Relaxed structures: Mg2SnGeN4

The amount of C in Mg2SnGeN4 was varied, by putting it in place of one N atom (site 4 of 4) in cells of 32 and 16 atoms. In each cell the atoms and the lattice relaxed.

C substituting for N (site 4 of 4) in Mg2SnGeN4 (Pc), 6.25% C, spin-polarized, relaxed in PBE (VASP):
32
Lattice="0.0287 -5.7395 -5.4118 0.0195 -5.7441 5.4127 -6.8548 0.0264 5.4181" pbc="T T T"
Sn -0.881 -6.159 -2.745
N -4.127 -6.323 -0.589
C -0.997 -6.048 -0.609
N -2.738 -3.427 -0.592
Mg -0.825 -8.22 0.04
Mg -5.928 -5.259 -0.042
Ge -2.645 -5.242 0.033
Mg -0.897 -2.402 -0.046
N -2.544 -11.012 1.855
N -4.227 -8.14 1.9
N -2.594 -5.25 1.924
N -4.258 -2.379 1.898
N -0.825 -8.163 2.134
N -5.962 -5.245 2.054
N -0.846 -2.401 2.057
Mg -2.579 -9.114 2.686
Sn -5.919 -9.007 2.703
Mg -4.241 -6.219 2.676
Sn -0.9 -6.167 2.668
Sn -5.92 -3.291 2.71
Mg -2.591 -3.333 2.68
N -5.809 -8.937 4.802
N -4.1 -6.318 4.802
N -0.987 -6.068 4.773
N -2.703 -3.432 4.813
N -5.834 -3.21 4.811
Ge -4.206 -8.131 5.426
Ge -2.595 -5.277 5.397
Ge -4.218 -2.404 5.43
Mg -5.83 -5.27 5.454
N -5.963 -5.25 7.544
Mg -4.216 -6.216 8.104

C substituting for N (site 4 of 4) in Mg2SnGeN4 (Pc), 12.5% C, spin-polarized, relaxed in PBE (VASP):
16
Lattice="0.0092 0.0028 -5.4459 0.0504 -5.7437 0.0011 -6.8767 0.0598 0.0117" pbc="T T T"
Mg -5.824 -5.249 -5.423
Ge -2.612 -5.225 -5.429
Mg -0.828 -2.474 -5.43
Ge -4.216 -2.37 -5.417
N -2.575 -5.237 -3.55
N -4.252 -2.363 -3.531
N -5.946 -5.214 -3.341
N -0.826 -2.416 -3.338
Sn -0.922 -0.41 -2.791
Mg -2.59 -3.334 -2.737
Sn -5.932 -3.248 -2.712
Mg -4.261 -0.448 -2.737
N -2.725 -3.395 -0.595
N -5.829 -3.196 -0.607
N -4.155 -0.563 -0.604
C -1.034 -0.302 -0.647
